Pb2Hg3Se5 (I-4m2)

Pb2Hg3Se5 was modelled from Pb2Cd3Te5 (I-4m2; itself made from CdTe by substitution) by replacing Cd by Hg, then replacing Te by Se.

How was it computed?
The geometry is from PBEsol (Quantum ESPRESSO, 40 Ry cutoff) under symmetry constraints. Values from the machine-learned potential PET-MAD-S 1.6 follow a separate relaxation.

Computing times, on virtual CPUs of a shared server
Method | k-points | One run
PBEsol (Quantum ESPRESSO) | 6×6×6 | 2.1 min on 8 CPUs
PET-MAD-S 1.6 | n/a | under 1 s on 1 CPU
One run is the wall time to compute the 10-atom cell from scratch, at fixed geometry with those k-points, plus any analysis of its bands, orbitals and charges, which differs between methods.

A machine-learned potential finds that this structure, once disturbed, distorts and gains at least 29 meV per atom. Spin-orbit coupling is left out of the properties listed below, though the crystal holds Hg and Pb.

What does the calculation predict?
Property | Method and value
Band gap (eV) | PBEsol gives 0.35
Formation energy (eV/atom) | PBEsol gives −0.209, PET-MAD-S 1.6 gives −0.320
Volume per atom (Å³) | PBEsol gives 32.46, PET-MAD-S 1.6 gives 33.38

In PBEsol the gap is direct; the valence edge is mainly Se p; the conduction edge is mainly Se p and Hg s.

What is known of its stability?
At 0 K, PET-MAD-S 1.6 finds it unstable, with imaginary vibration at the zone centre (down to 32i cm⁻¹).

Where are the atoms?
The crystal is tetragonal (I-4m2). Its primitive cell in JSON:
{"lattice_angstrom": [[0.0, -4.4418, 0.0], [-4.4418, 0.0, 0.0], [2.2209, -2.2209, -16.4543]], "species": ["Hg", "Hg", "Hg", "Se", "Se", "Se", "Se", "Se", "Pb", "Pb"], "fractional": [[0.0, 0.0, 0.0], [0.4102, 0.5898, 0.1796], [0.5898, 0.4102, 0.8204], [0.3649, 0.1351, 0.2702], [0.75, 0.75, 0.5], [0.1351, 0.3649, 0.7298], [0.5449, 0.9551, 0.9102], [0.9551, 0.5449, 0.0898], [0.8077, 0.1923, 0.3846], [0.1923, 0.8077, 0.6154]]}